LuScB2S6 (R-3)

The starting structure is that of LuBO3 (R-3c), with half of the Lu replaced by Sc and O replaced by S in one ordered arrangement.

Method
We optimised the atoms and lattice with plane-wave r2SCAN in VASP, keeping the symmetry. We then ran the hybrid HSE06 (VASP) on the result. For comparison we relaxed it with PBEsol (VASP).

Computing times, on virtual CPUs of a shared Intel Xeon server
Method | k-points | One run
r2SCAN (VASP) | 5×5×5 | not given
r2SCAN (GPAW) | 5×5×5 | 8.6 min on 8 CPUs
PBEsol (VASP) | 5×5×5 | not given
revTPSS (VASP) | 5×5×5 | not given
HSE06 (VASP) | 3×3×3 | not given
One run is the wall time to compute the 10-atom cell from scratch, at fixed geometry with those k-points, plus any analysis of its bands, orbitals and charges, which differs between methods.

The formation energy's elemental references include the S8 molecule. A review of the runs doubts the harmonic-mean electron mass, harmonic-mean hole mass, band gap, volume per atom and formation energy from revTPSS (VASP), as the result may have an error that comes from the set-up or the analysis.

Structure
The crystal is trigonal (R-3). Its primitive cell in extended XYZ format, in Å:
10
Lattice="3.0164 1.7415 6.3703 -3.0164 1.7415 6.3703 0 -3.483 6.3703" pbc="T T T"
B 0 0 14.382
B 0 0 4.729
S -1.203 -1.696 7.997
S -0.868 1.89 7.997
S -2.07 0.193 11.114
S 1.203 1.696 11.114
S 0.868 -1.89 11.114
S 2.07 -0.193 7.997
Sc 0 0 9.555
Lu 0 0 0

Lu has 6 S at 2.70 Å; Sc has 6 S at 2.60 Å; B has 3 S at 1.81 Å.

Stability
At 0 K, the machine-learned potential PET-OMat-S+D3(BJ) finds no imaginary vibration in a supercell of 80 atoms.

Properties
Property | r2SCAN | HSE06 | PBEsol
Band gap (eV) | 1.99 | 2.75 | 1.56
Formation energy (eV/atom) | −1.313 | n/a | −1.117
Volume per atom (Å³) | 20.08 | n/a | 19.56
Harmonic-mean electron mass (m_e) | 1.051 | n/a | 0.925
Harmonic-mean hole mass (m_e) | 0.62 | n/a | 0.56

In r2SCAN the gap is indirect; the valence edge is mainly S p; the conduction edge is mainly Sc d.